Relaxed structures: Li2TiTeO6

In Li2TiTeO6, one Ti atom in 4 was replaced by Zr or Ta. All runs used one cell of 40 atoms, in which the atoms and the lattice relaxed.

Zr substituting for Ti in Li2TiTeO6 (R3), 1 in 4, relaxed in r2SCAN:
{"group": "R3", "cell": {"a": 10.157, "c": 13.529}, "sites": [["Li", "3a", 0, 0, 0.4892], ["Li", "3a", 0, 0, 0.9885], ["Li", "9b", 0.0085, 0.5034, 0.4898], ["Li", "9b", 0.1674, 0.3367, 0.336], ["O", "9b", 0.0038, 0.1908, 0.4479], ["O", "9b", 0.0039, 0.8142, 0.9522], ["O", "9b", 0.0097, 0.3154, 0.9488], ["O", "9b", 0.0154, 0.1667, 0.112], ["O", "9b", 0.0206, 0.6669, 0.119], ["O", "9b", 0.0214, 0.8609, 0.6185], ["O", "9b", 0.1704, 0.0263, 0.7813], ["O", "9b", 0.1745, 0.6887, 0.9552], ["Te", "3a", 0, 0, 0.7079], ["Te", "9b", 0.0002, 0.501, 0.7082], ["Ti", "9b", 0.0007, 0.5002, 0.213], ["Zr", "3a", 0, 0, 0.2106]]}

Zr substituting for Ti in Li2TiTeO6 (R3), 1 in 4, relaxed in PBEsol:
{"group": "R3", "cell": {"a": 10.174, "c": 13.521}, "sites": [["Li", "3a", 0, 0, 0.4891], ["Li", "3a", 0, 0, 0.9884], ["Li", "9b", 0.0083, 0.5035, 0.4897], ["Li", "9b", 0.1675, 0.3367, 0.3358], ["O", "9b", 0.0008, 0.6875, 0.4526], ["O", "9b", 0.0033, 0.8139, 0.9519], ["O", "9b", 0.0048, 0.1912, 0.4483], ["O", "9b", 0.009, 0.3152, 0.9485], ["O", "9b", 0.0147, 0.1656, 0.1124], ["O", "9b", 0.0215, 0.8605, 0.6182], ["O", "9b", 0.1714, 0.0266, 0.7817], ["O", "9b", 0.1746, 0.6884, 0.9546], ["Te", "3a", 0, 0, 0.7082], ["Te", "9b", 0.0003, 0.501, 0.7084], ["Ti", "9b", 0.0007, 0.5002, 0.213], ["Zr", "3a", 0, 0, 0.2107]]}

Ta substituting for Ti in Li2TiTeO6 (R3), 1 in 4, relaxed in r2SCAN:
{"group": "R3", "cell": {"a": 10.155, "c": 13.495}, "sites": [["Li", "3a", 0, 0, 0.4915], ["Li", "3a", 0, 0, 0.974], ["Li", "9b", 0.0097, 0.5058, 0.4896], ["Li", "9b", 0.1675, 0.3371, 0.3354], ["O", "9b", 0.0015, 0.6885, 0.4505], ["O", "9b", 0.0038, 0.1896, 0.449], ["O", "9b", 0.0064, 0.8145, 0.9518], ["O", "9b", 0.0069, 0.3154, 0.9514], ["O", "9b", 0.0152, 0.1634, 0.1173], ["O", "9b", 0.019, 0.8585, 0.6191], ["O", "9b", 0.1702, 0.0253, 0.7832], ["O", "9b", 0.1712, 0.1505, 0.2859], ["Ta", "3a", 0, 0, 0.2082], ["Te", "3a", 0, 0, 0.7082], ["Te", "9b", 0.0002, 0.5002, 0.7081], ["Ti", "9b", 0.0028, 0.5011, 0.2118]]}

Ta substituting for Ti in Li2TiTeO6 (R3), 1 in 4, relaxed in PBEsol:
{"group": "R3", "cell": {"a": 10.177, "c": 13.493}, "sites": [["Li", "3a", 0, 0, 0.4911], ["Li", "3a", 0, 0, 0.9732], ["Li", "9b", 0.0097, 0.5058, 0.4896], ["Li", "9b", 0.1673, 0.3371, 0.3352], ["O", "9b", 0.0026, 0.6889, 0.4513], ["O", "9b", 0.0051, 0.814, 0.9515], ["O", "9b", 0.0053, 0.1902, 0.4493], ["O", "9b", 0.0062, 0.3149, 0.9507], ["O", "9b", 0.014, 0.1625, 0.1176], ["O", "9b", 0.0194, 0.8582, 0.6187], ["O", "9b", 0.1706, 0.1508, 0.2857], ["O", "9b", 0.1711, 0.0256, 0.7835], ["Ta", "3a", 0, 0, 0.2082], ["Te", "3a", 0, 0, 0.7085], ["Te", "9b", 0.0002, 0.5002, 0.7084], ["Ti", "9b", 0.0027, 0.501, 0.2119]]}
